SrCd6ZnAg3 (Amm2)

SrCd6ZnAg3 was built from SrMg6Zn4 (P-6m2) by replacing Mg by Cd, then replacing 75% of the Zn by Ag in an ordered pattern.

r2SCAN: meta-GGA DFT (our DFT code), gave the structure
PBEsol: plane-wave DFT (our DFT code), relaxed for itself
PET-OMat-S: machine-learned potential, relaxed for itself

Computing times, on virtual CPUs of a shared AMD EPYC server
Method | k-points | One run
r2SCAN (our DFT code) | 5×5×7 | 2.6 min on 1 CPU
r2SCAN (VASP) | 5×5×7 | not given
PBEsol (our DFT code) | 5×5×7 | 90 s on 1 CPU
PET-OMat-S | n/a | under 1 s on 1 CPU
One run is the wall time to compute the 11-atom cell from scratch, at fixed geometry with those k-points, plus any analysis of its bands, orbitals and charges, which differs between methods.

The density of states is a broadened average over interpolated bands, and can be 20% or more from the value at the Fermi level itself.

The crystal is orthorhombic, Amm2 (No. 38), with a = 4.557 Å, b = 7.938 Å, c = 13.402 Å. Its sites are Cd 4d (0, 0.189, 0.2625), 2a (0, 0, 0.4653), 4e (1/2, 0.300, 0.1042), 2b (1/2, 0, 0.8021); Ag 2a (0, 0, 0.6708), 4e (1/2, 0.187, 0.3947); Zn 2b (1/2, 0, 0.2046); Sr 2a (0, 0, 0.0012).

Property | r2SCAN | PBEsol | PET-OMat-S
Formation energy (eV/atom) | −0.133 | −0.124 | −0.140
Volume per atom (Å³) | 22.04 | 21.33 | 22.98
Bulk modulus (GPa) | 60 | 65 | 50
Density of states within 0.4 eV of E_F (states/eV per atom) | 0.38 | 0.40 | n/a
Shear modulus (GPa) | 12 | n/a | 9
Debye temperature from elasticity (K) | 147 | n/a | 132

It has no band gap in r2SCAN.

At 0 K, PBEsol finds no imaginary vibration at the zone centre.